Relaxed structures: CaMg2Sb2

In CaMg2Sb2, every Ca atom was replaced by Sr, Cd, Ba or Eu. Each began in the structure of CaMg2Sb2, and the atoms and the lattice relaxed within its symmetry.

SrMg2Sb2 (P-3m1), relaxed in PBE (VASP):
{"group": "P-3m1", "cell": {"a": 4.75, "c": 7.885}, "sites": [["Mg", "2d", "1/3", "2/3", 0.6275], ["Sb", "2d", "1/3", "2/3", 0.2564], ["Sr", "1a", 0, 0, 0]]}

EuMg2Sb2 (P-3m1), spin-polarized, relaxed in PBE (VASP):
{"group": "P-3m1", "cell": {"a": 4.724, "c": 7.651}, "sites": [["Eu", "1a", 0, 0, 0], ["Mg", "2d", "1/3", "2/3", 0.6317], ["Sb", "2d", "1/3", "2/3", 0.2489]]}

EuMg2Sb2 (P-3m1), held on the lattice of CaMg2Sb2, spin-polarized, relaxed in PBE (VASP):
{"group": "P-3m1", "cell": {"a": 4.689, "c": 7.582}, "sites": [["Eu", "1a", 0, 0, 0], ["Mg", "2d", "1/3", "2/3", 0.6318], ["Sb", "2d", "1/3", "2/3", 0.2478]]}
